Relaxed structures: Cs3Sb2Br9

In Cs3Sb2Br9, one Sb atom in 4 was replaced by Ge, Sn or Pb. All runs used one cell of 28 atoms, in which the atoms and the lattice relaxed.

Ge substituting for Sb in Cs3Sb2Br9 (P-3m1), 1 in 4, spin-polarized, relaxed in PBE:
28
Lattice="6.9954 0 -4.0388 -6.9954 0 -4.0388 0 19.7178 0" pbc="T T T"
Br -3.497 9.848 -6.057
Br -1.208 6.524 -5.984
Br 1.209 13.169 -5.984
Br -1.224 16.506 -5.957
Br 3.485 19.708 -6.035
Br 1.254 3.189 -5.905
Ge 2.332 1.882 -4.039
Cs -2.332 3.209 -4.039
Br 4.487 3.189 -4.039
Br -4.578 6.524 -4.039
Cs 2.332 6.504 -4.039
Sb -2.332 8.005 -4.039
Br -0.002 9.848 -4.039
Sb 2.332 11.69 -4.039
Cs -2.332 13.195 -4.039
Br 4.578 13.169 -4.039
Br -4.547 16.506 -4.039
Cs 2.332 16.515 -4.039
Sb -2.332 18.054 -4.039
Br 0.026 19.708 -4.039
Br 1.254 3.189 -2.172
Br -1.208 6.524 -2.093
Br 1.209 13.169 -2.093
Br -1.224 16.506 -2.121
Br -3.497 9.848 -2.021
Br 3.485 19.708 -2.042
Cs 0 0.029 0
Cs 0 9.85 0

Sn substituting for Sb in Cs3Sb2Br9 (P-3m1), 1 in 4, spin-polarized, relaxed in PBE:
28
Lattice="7.0448 0 -4.0673 -7.0448 0 -4.0673 0 19.8403 0" pbc="T T T"
Br 3.505 19.82 -6.071
Br 1.215 3.267 -6.03
Br -1.225 6.611 -6.012
Br 1.224 13.234 -6.015
Br -1.236 16.559 -5.994
Sn 2.348 1.812 -4.067
Cs -2.348 3.299 -4.067
Br 4.615 3.267 -4.067
Br -4.594 6.611 -4.067
Cs 2.348 6.551 -4.067
Sb -2.348 8.089 -4.067
Br 0 9.926 -4.067
Sb 2.348 11.75 -4.067
Cs -2.348 13.195 -4.067
Br 4.597 13.234 -4.067
Br -4.573 16.559 -4.067
Cs 2.348 16.551 -4.067
Sb -2.348 18.058 -4.067
Br 0.034 19.82 -4.067
Br 1.215 3.267 -2.104
Br -1.225 6.611 -2.122
Br 1.224 13.234 -2.12
Br -1.236 16.559 -2.14
Br 3.505 19.82 -2.063
Br -3.523 9.926 -2.033
Br 3.522 9.926 -2.034
Cs 0 0.131 0
Cs 0 9.915 0

Pb substituting for Sb in Cs3Sb2Br9 (P-3m1), 1 in 4, spin-polarized, relaxed in PBE:
28
Lattice="7.0694 0 -4.0815 -7.0694 0 -4.0815 0 19.915 0" pbc="T T T"
Br 1.178 3.363 -6.123
Br 3.534 9.994 -6.12
Br -3.508 19.764 -6.076
Br -1.24 6.691 -6.015
Br 1.236 13.28 -6.022
Br -1.245 16.549 -6.007
Pb 2.356 1.841 -4.082
Cs -2.356 3.36 -4.082
Br 4.713 3.363 -4.082
Cs 2.356 6.479 -4.082
Br -4.589 6.691 -4.082
Sb -2.356 8.167 -4.082
Br 0.002 9.994 -4.082
Sb 2.356 11.79 -4.082
Cs -2.356 13.259 -4.082
Br 4.598 13.28 -4.082
Br -4.58 16.549 -4.082
Cs 2.356 16.588 -4.082
Sb -2.356 18.061 -4.082
Br -0.054 19.764 -4.082
Br -1.245 16.549 -2.156
Br -1.24 6.691 -2.148
Br 1.236 13.28 -2.141
Br -3.508 19.764 -2.087
Br 1.178 3.363 -2.04
Br 3.534 9.994 -2.043
Cs 0 0.293 0
Cs 0 9.964 0
